Relaxed structures: LaMoO4F

In LaMoO4F, one O atom in 16 (site 1 of 3) was replaced by N, P or S. All runs used one cell of 28 atoms, in which the atoms and the lattice relaxed.

LaMoO4F (C2/m), relaxed in r2SCAN (VASP):
{"group": "C2/m", "cell": {"a": 9.968, "b": 7.658, "c": 7.149, "beta": 107.75}, "sites": [["F", "4i", 0.013, 0, 0.8247], ["La", "4i", 0.2054, 0, 0.1099], ["Mo", "4i", 0.1498, 0.5, 0.2755], ["O", "4i", 0.0335, 0.5, 0.7751], ["O", "4i", 0.2327, 0.5, 0.5291], ["O", "8j", 0.2035, 0.3191, 0.1572]]}

LaMoO4F (C2/m), relaxed in PBEsol (VASP):
{"group": "C2/m", "cell": {"a": 9.933, "b": 7.627, "c": 7.091, "beta": 107.9}, "sites": [["F", "4i", 0.0112, 0, 0.8234], ["La", "4i", 0.2049, 0, 0.1074], ["Mo", "4i", 0.1496, 0.5, 0.2743], ["O", "4i", 0.0347, 0.5, 0.7801], ["O", "4i", 0.2304, 0.5, 0.5308], ["O", "8j", 0.2053, 0.3183, 0.1574]]}

N substituting for O (site 1 of 3) in LaMoO4F (C2/m), 1 in 16, spin-polarized, relaxed in r2SCAN (VASP):
28
Lattice="0 -7.6468 0 -2.8375 -3.8234 -6.8459 9.9887 0 0.0394" pbc="T T T"
La -1.034 -3.823 -6.153
La 3.983 -7.647 -6.067
O -1.137 -9.025 -5.792
O -1.137 -6.269 -5.792
O 3.796 -10.089 -5.736
O 3.796 -5.205 -5.736
F 1.659 -7.647 -5.626
F 6.646 -3.823 -5.623
O 6.35 -7.647 -5.276
O 1.282 -3.823 -5.238
Mo -1.923 -7.647 -4.962
Mo 3.009 -3.823 -4.921
O 3.828 -7.647 -3.612
N -1.137 -3.823 -3.604
O 8.334 -7.647 -3.196
O 3.312 -3.823 -3.198
Mo 4.109 -7.647 -1.888
Mo 9.125 -3.823 -1.769
O 0.873 -3.823 -1.594
O 5.823 -7.647 -1.542
F 0.481 -7.647 -1.229
F 5.516 -3.823 -1.175
O 3.314 -6.265 -1.076
O 3.314 -1.382 -1.076
O 8.281 -5.21 -0.984
O 8.281 -2.437 -0.984
La 8.156 -7.647 -0.718
La 3.216 -3.823 -0.723

N substituting for O (site 1 of 3) in LaMoO4F (C2/m), 1 in 16, spin-polarized, relaxed in PBEsol (VASP):
28
Lattice="0 -7.6137 0 -2.838 -3.8068 -6.7753 9.962 0 0.0508" pbc="T T T"
La -1.043 -3.807 -6.104
La 3.966 -7.614 -6.025
O 3.784 -10.04 -5.667
O -1.127 -8.991 -5.729
O -1.127 -6.236 -5.729
O 3.784 -5.188 -5.667
F 1.667 -7.614 -5.547
F 6.634 -3.807 -5.536
O 6.323 -7.614 -5.256
O 1.256 -3.807 -5.191
Mo -1.932 -7.614 -4.918
Mo 2.984 -3.807 -4.868
O 3.853 -7.614 -3.583
N -1.086 -3.807 -3.577
O 8.267 -7.614 -3.137
O 3.267 -3.807 -3.142
Mo 4.101 -7.614 -1.854
Mo 9.11 -3.807 -1.741
O 0.89 -3.807 -1.561
O 5.808 -7.614 -1.477
F 0.461 -7.614 -1.225
F 5.484 -3.807 -1.17
O 3.291 -6.233 -1.058
O 3.291 -1.381 -1.058
O 8.244 -5.196 -0.978
O 8.244 -2.418 -0.978
La 8.134 -7.614 -0.679
La 3.209 -3.807 -0.685

P substituting for O (site 1 of 3) in LaMoO4F (C2/m), 1 in 16, spin-polarized, relaxed in r2SCAN (VASP):
28
Lattice="0 -7.6167 0 -2.8323 -3.8083 -7.1428 9.857 0 0.0834" pbc="T T T"
La -1.045 -3.808 -6.624
La 3.909 -7.617 -6.185
O -1.115 -9.001 -6.09
O -1.115 -6.232 -6.09
F 6.503 -3.808 -6.053
O 3.609 -10.044 -5.95
F 1.561 -7.617 -5.921
O 3.609 -5.189 -5.95
O 1.129 -3.808 -5.4
O 6.294 -7.617 -5.325
Mo -1.828 -7.617 -5.186
Mo 2.868 -3.808 -5.098
O 3.68 -7.617 -3.74
P 8.308 -3.808 -3.605
O 8.36 -7.617 -3.382
O 3.242 -3.808 -3.381
Mo 4.056 -7.617 -2.038
O 5.785 -7.617 -1.776
O 0.931 -3.808 -1.629
Mo 9.043 -3.808 -1.506
F 0.492 -7.617 -1.395
O 3.301 -6.245 -1.175
O 3.301 -1.372 -1.175
F 5.545 -3.808 -1.117
La 8.03 -7.617 -0.829
La 3.229 -3.808 -0.796
O 8.261 -5.202 -0.666
O 8.261 -2.415 -0.666

P substituting for O (site 1 of 3) in LaMoO4F (C2/m), 1 in 16, spin-polarized, relaxed in PBEsol (VASP):
28
Lattice="0 -7.5789 0 -2.8401 -3.7895 -7.0599 9.8907 0 0.08" pbc="T T T"
La -1.056 -3.789 -6.599
La 3.918 -7.579 -6.153
O -1.085 -8.968 -6
O -1.085 -6.19 -6
F 6.565 -3.789 -5.951
O 3.631 -9.991 -5.874
O 3.631 -5.167 -5.874
F 1.595 -7.579 -5.829
O 6.328 -7.579 -5.372
O 1.124 -3.789 -5.382
Mo -1.841 -7.579 -5.14
Mo 2.86 -3.789 -5.046
O 3.771 -7.579 -3.722
P -1.338 -3.789 -3.69
O 8.298 -7.579 -3.326
O 3.19 -3.789 -3.322
Mo 4.082 -7.579 -2.008
O 5.798 -7.579 -1.682
O 0.945 -3.789 -1.491
Mo 9.088 -3.789 -1.466
F 0.439 -7.579 -1.397
O 3.289 -6.209 -1.176
O 3.289 -1.37 -1.176
F 5.526 -3.789 -1.122
La 8.041 -7.579 -0.772
O 8.231 -5.184 -0.698
La 3.241 -3.789 -0.75
O 8.231 -2.395 -0.698

S substituting for O (site 1 of 3) in LaMoO4F (C2/m), 1 in 16, relaxed in r2SCAN (VASP):
28
Lattice="0 -7.6448 0 -2.7859 -3.8224 -7.0746 9.7827 0 0.0465" pbc="T T T"
La -0.984 -3.822 -6.452
La 3.895 -7.645 -6.145
O -1.117 -9.027 -6.031
O -1.117 -6.262 -6.031
F 6.465 -3.822 -6.014
O 3.682 -10.082 -5.937
F 1.549 -7.645 -5.869
O 3.682 -5.207 -5.937
O 1.221 -3.822 -5.355
O 6.232 -7.645 -5.252
Mo -1.812 -7.645 -5.118
Mo 2.958 -3.822 -5.075
O 3.615 -7.645 -3.707
S 7.932 -3.822 -3.594
O 8.352 -7.645 -3.36
O 3.332 -3.822 -3.359
Mo 4.011 -7.645 -2.007
O 5.745 -7.645 -1.774
O 0.881 -3.822 -1.762
Mo 8.914 -3.822 -1.672
F 0.555 -7.645 -1.332
O 3.28 -6.268 -1.132
F 5.487 -3.822 -1.108
O 3.28 -1.377 -1.132
La 8.003 -7.645 -0.861
O 8.27 -5.211 -0.754
La 3.159 -3.822 -0.821
O 8.27 -2.433 -0.754

S substituting for O (site 1 of 3) in LaMoO4F (C2/m), 1 in 16, relaxed in PBEsol (VASP):
28
Lattice="0 -7.6117 0 -2.7771 -3.8059 -7.0107 9.7761 0 0.0365" pbc="T T T"
La -0.975 -3.806 -6.426
La 3.901 -7.612 -6.121
O -1.085 -8.995 -5.969
O -1.085 -6.228 -5.969
O 3.704 -10.034 -5.885
O 3.704 -5.19 -5.885
F 6.489 -3.806 -5.948
F 1.577 -7.612 -5.81
O 1.227 -3.806 -5.359
O 6.24 -7.612 -5.268
Mo -1.804 -7.612 -5.077
Mo 2.957 -3.806 -5.041
O 3.659 -7.612 -3.698
S 7.996 -3.806 -3.599
O 8.305 -7.612 -3.318
O 3.292 -3.806 -3.319
Mo 4.012 -7.612 -1.989
O 5.74 -7.612 -1.716
O 0.886 -3.806 -1.69
Mo 8.913 -3.806 -1.653
F 0.524 -7.612 -1.329
O 3.256 -6.235 -1.135
F 5.462 -3.806 -1.119
O 3.256 -1.376 -1.135
La 7.99 -7.612 -0.827
O 8.232 -5.195 -0.763
La 3.157 -3.806 -0.793
O 8.232 -2.416 -0.763
